Relaxed structures: Mg2Pb2Se3Te

One point defect at a time was put into Mg2Pb2Se3Te: Mg vacancy (next to 4 Se and 2 Te); Mg-on-Pb antisite (next to 5 Se and 1 Te); Pb vacancy (next to 4 Se and 2 Te). The perfect cell has 32 atoms. Its lattice was held, and the atoms relaxed.

Mg2Pb2Se3Te (P1), relaxed in r2SCAN:
32
Lattice="6.9354 -6.2538 -0.015 5.6589 2.0846 7.4654 -1.2766 -8.3384 7.4805" pbc="T T T"
Se 4.973 -4.169 0.572
Pb 3.214 -2.086 1.839
Te 7.983 -6.254 2.985
Te 1.048 -4.169 3
Mg 6.232 -8.339 4.158
Mg 6.232 -4.17 4.158
Se 4.451 -6.256 4.595
Se 4.451 -2.087 4.595
Mg 9.424 -6.252 5.645
Mg 2.488 -8.336 5.66
Mg 2.488 -4.167 5.66
Se 7.767 -8.337 6.321
Se 0.831 -6.253 6.336
Se 7.767 -4.168 6.321
Pb 5.695 -10.423 7.427
Pb 5.695 -6.254 7.427
Pb 5.695 -2.085 7.427
Se 10.632 -6.254 8.037
Se 3.697 -8.338 8.052
Se 3.697 -4.169 8.052
Pb 8.872 -8.339 9.305
Pb 1.937 -6.255 9.32
Pb 8.872 -4.17 9.305
Te 6.706 -10.423 10.466
Te 6.706 -6.254 10.466
Mg 4.956 -8.339 11.639
Mg 4.956 -4.17 11.639
Se 10.11 -8.34 12.061
Se 3.175 -6.256 12.076
Mg 8.147 -10.421 13.125
Se 6.49 -8.337 13.801
Pb 4.418 -6.254 14.907

Mg2Pb2Se3Te (P1), relaxed in PBEsol:
32
Lattice="6.8855 -6.2261 -0.0298 5.6017 2.0754 7.2199 -1.2838 -8.3014 7.2497" pbc="T T T"
Se 5.008 -4.151 0.721
Pb 3.132 -2.076 1.727
Te 7.942 -6.226 2.916
Te 1.056 -4.151 2.946
Mg 6.085 -8.301 3.818
Mg 6.085 -4.151 3.818
Se 4.355 -6.226 4.469
Se 4.355 -2.075 4.469
Mg 2.532 -8.301 5.52
Mg 9.417 -6.225 5.49
Mg 2.532 -4.15 5.52
Se 7.673 -8.301 6.083
Se 0.788 -6.225 6.113
Se 7.673 -4.15 6.083
Pb 5.695 -10.377 7.161
Pb -1.191 -8.302 7.191
Pb 5.695 -6.226 7.161
Pb 5.695 -2.076 7.161
Se 10.61 -6.226 7.941
Se 3.724 -8.302 7.97
Se 3.724 -4.151 7.97
Pb 8.734 -8.302 8.947
Pb 8.734 -4.151 8.947
Pb 1.848 -6.227 8.977
Te 6.658 -10.377 10.166
Te 6.658 -6.226 10.166
Mg 4.801 -8.301 11.067
Mg 4.801 -4.151 11.067
Se 9.957 -8.301 11.689
Se 3.071 -6.226 11.719
Mg 8.133 -10.376 12.74
Se 6.39 -8.301 13.333

A neutral Mg vacancy (next to 4 Se and 2 Te) in Mg2Pb2Se3Te (P1), 32-atom cell, relaxed in r2SCAN:
31
Lattice="6.9354 -6.2538 -0.015 5.6589 2.0846 7.4654 -1.2766 -8.3384 7.4805" pbc="T T T"
Se 5.038 -4.204 0.705
Pb 3.188 -2.096 1.703
Te 1.053 -4.172 2.933
Te 8.041 -6.258 2.978
Mg 6.158 -4.179 4.115
Mg 6.25 -8.312 4.176
Se 4.474 -6.321 4.569
Se 4.278 -2.357 4.666
Mg 2.58 -8.349 5.643
Mg 9.387 -6.368 5.636
Mg 2.535 -4.138 5.654
Se 0.885 -6.238 6.312
Se 7.731 -4.218 6.296
Se 7.723 -8.37 6.361
Pb 5.674 -2.055 7.227
Pb 5.694 -10.43 7.524
Pb 5.695 -6.254 7.513
Se 3.713 -8.344 8.05
Se 10.642 -6.229 7.975
Se 3.718 -4.181 8.116
Pb 8.889 -8.328 9.364
Pb 1.91 -6.178 9.429
Pb 8.793 -4.206 9.367
Te 6.731 -10.394 10.47
Te 6.747 -6.258 10.489
Mg 4.931 -4.078 11.652
Se 10.153 -8.196 12.05
Se 3.067 -5.882 12.148
Mg 8.191 -10.506 13.213
Se 6.611 -8.373 13.872
Pb 4.468 -6.312 14.734

A neutral Mg vacancy (next to 4 Se and 2 Te) in Mg2Pb2Se3Te (P1), 32-atom cell, relaxed in PBEsol:
31
Lattice="6.8855 -6.2261 -0.0298 5.6017 2.0754 7.2199 -1.2838 -8.3014 7.2497" pbc="T T T"
Se 5.075 -4.185 0.87
Pb 3.168 -2.057 1.678
Te 7.987 -6.22 2.931
Te 1.083 -4.139 2.918
Mg 6.004 -4.127 3.687
Mg 6.081 -8.29 3.828
Se 4.374 -6.26 4.443
Se 4.227 -2.294 4.583
Mg 9.518 -6.27 5.447
Mg 2.566 -8.299 5.452
Mg 2.579 -4.167 5.531
Se 7.646 -4.197 6.045
Se 7.648 -8.316 6.093
Se 0.788 -6.207 6.08
Pb 5.719 -2.079 7.054
Pb 5.662 -10.348 7.229
Pb 5.679 -6.262 7.186
Se 3.661 -8.271 7.839
Se 10.641 -6.213 7.922
Se 3.756 -4.157 8.079
Pb 8.735 -8.284 8.964
Pb 1.792 -6.141 9.048
Pb 8.64 -4.204 8.95
Te 6.652 -10.279 10.19
Te 6.653 -6.248 10.174
Mg 4.739 -4.126 10.996
Se 9.99 -8.235 11.678
Se 2.967 -5.991 11.813
Mg 8.181 -10.426 12.789
Se 6.491 -8.37 13.406
Pb 4.468 -6.269 14.32

A neutral Mg-on-Pb antisite (next to 5 Se and 1 Te) in Mg2Pb2Se3Te (P1), 32-atom cell, relaxed in r2SCAN:
32
Lattice="6.9354 -6.2538 -0.015 5.6589 2.0846 7.4654 -1.2766 -8.3384 7.4805" pbc="T T T"
Se 5.097 -4.267 0.505
Pb 3.203 -2.086 1.864
Te 7.901 -6.273 2.753
Te 1.027 -4.207 3.044
Mg 6.253 -8.308 4.147
Mg 6.249 -4.16 4.121
Se 4.445 -6.199 4.596
Se 4.511 -2.005 4.569
Mg 9.495 -6.239 5.625
Mg 2.457 -8.409 5.693
Mg 2.377 -4.337 5.692
Se 7.819 -8.316 6.292
Se 7.783 -4.184 6.274
Se 0.688 -6.431 6.462
Pb 5.684 -10.429 7.448
Pb 5.702 -6.252 7.419
Pb 5.655 -2.082 7.409
Se 10.773 -6.125 7.977
Se 3.654 -4.192 8.02
Se 3.695 -8.354 8.065
Pb 8.911 -8.294 9.276
Pb 8.917 -4.16 9.272
Pb 1.932 -6.279 9.384
Te 6.791 -10.375 10.488
Te 6.726 -6.238 10.472
Mg 4.973 -8.305 11.656
Mg 4.935 -4.189 11.692
Se 10.095 -8.298 12.093
Se 3.229 -6.269 12.18
Mg 8.114 -10.362 13.178
Se 6.368 -8.25 13.908
Mg 4.349 -6.248 14.8

A neutral Mg-on-Pb antisite (next to 5 Se and 1 Te) in Mg2Pb2Se3Te (P1), 32-atom cell, relaxed in PBEsol:
32
Lattice="6.8855 -6.2261 -0.0298 5.6017 2.0754 7.2199 -1.2838 -8.3014 7.2497" pbc="T T T"
Se 5.116 -4.247 0.669
Pb 3.147 -2.105 1.731
Te 7.879 -6.25 2.708
Te 1.027 -4.184 2.964
Mg 6.108 -8.286 3.843
Mg 6.104 -4.147 3.772
Se 4.385 -2.055 4.442
Se 4.342 -6.217 4.459
Mg 9.419 -6.208 5.423
Mg 2.504 -8.322 5.542
Mg 2.467 -4.242 5.517
Se 7.668 -4.154 6.035
Se 7.702 -8.285 6.068
Se 0.675 -6.376 6.259
Pb 5.656 -2.067 7.146
Pb 5.692 -10.377 7.189
Pb 5.692 -6.219 7.154
Se 10.705 -6.108 7.837
Se 3.681 -4.159 7.907
Se 3.72 -8.316 7.984
Pb 8.791 -8.249 8.925
Pb 8.761 -4.157 8.912
Pb 1.866 -6.234 9.048
Te 6.722 -10.325 10.183
Te 6.661 -6.214 10.164
Mg 4.81 -8.284 11.104
Mg 4.819 -4.17 11.19
Se 9.954 -8.287 11.715
Se 3.136 -6.225 11.858
Mg 8.12 -10.33 12.776
Se 6.269 -8.192 13.416
Mg 4.37 -6.243 14.346

A neutral Pb vacancy (next to 4 Se and 2 Te) in Mg2Pb2Se3Te (P1), 32-atom cell, relaxed in r2SCAN:
31
Lattice="6.9354 -6.2538 -0.015 5.6589 2.0846 7.4654 -1.2766 -8.3384 7.4805" pbc="T T T"
Se 4.991 -4.151 0.617
Pb 3.198 -2.069 1.816
Te 8.023 -6.241 2.943
Te 1.081 -4.168 2.946
Mg 6.153 -8.365 4.099
Mg 6.236 -4.093 4.116
Se 4.488 -6.226 4.546
Se 4.405 -2.043 4.583
Mg 2.547 -8.416 5.656
Mg 9.421 -6.311 5.701
Mg 2.502 -4.166 5.705
Se 7.727 -8.375 6.174
Se 0.86 -6.249 6.299
Se 7.759 -4.2 6.304
Pb 5.775 -10.372 7.385
Pb 5.747 -6.238 7.507
Pb 5.618 -2.117 7.483
Pb 5.619 2.018 7.454
Se 3.723 -8.333 8.096
Se 10.639 -6.279 8.082
Se 3.74 -4.207 8.056
Pb 1.879 -6.152 9.282
Pb 8.876 -4.236 9.31
Te 6.75 -10.398 10.548
Te 6.714 -6.222 10.51
Mg 4.924 -8.316 11.613
Mg 4.918 -4.193 11.62
Se 3.128 -6.248 12.056
Se 10.147 -8.348 12.219
Mg 8.213 -10.392 13.113
Se 6.466 -8.339 13.801

A neutral Pb vacancy (next to 4 Se and 2 Te) in Mg2Pb2Se3Te (P1), 32-atom cell, relaxed in PBEsol:
31
Lattice="6.8855 -6.2261 -0.0298 5.6017 2.0754 7.2199 -1.2838 -8.3014 7.2497" pbc="T T T"
Se 5.034 -4.129 0.783
Pb 3.098 -2.07 1.695
Te 7.977 -6.21 2.902
Te 1.104 -4.161 2.916
Mg 6.006 -8.332 3.72
Mg 6.108 -4.069 3.762
Se 4.391 -6.2 4.486
Se 4.316 -2.063 4.485
Mg 2.603 -8.345 5.517
Mg 9.403 -6.291 5.565
Mg 2.529 -4.128 5.59
Se 7.594 -8.326 5.914
Se 0.808 -6.223 6.075
Se 7.684 -4.172 6.083
Pb 5.793 -10.334 7.136
Pb 5.739 -6.217 7.236
Pb 5.649 -2.108 7.194
Pb 5.618 2.001 7.177
Se 10.621 -6.271 8.003
Se 3.759 -4.166 8.034
Se 3.75 -8.299 8.052
Pb 1.775 -6.154 8.918
Pb 8.749 -4.199 8.961
Te 6.72 -10.321 10.235
Te 6.666 -6.189 10.225
Mg 4.692 -4.161 10.875
Mg 4.742 -8.283 10.955
Se 3.023 -6.24 11.717
Se 9.987 -8.313 11.817
Mg 8.206 -10.349 12.745
Se 6.375 -8.308 13.318
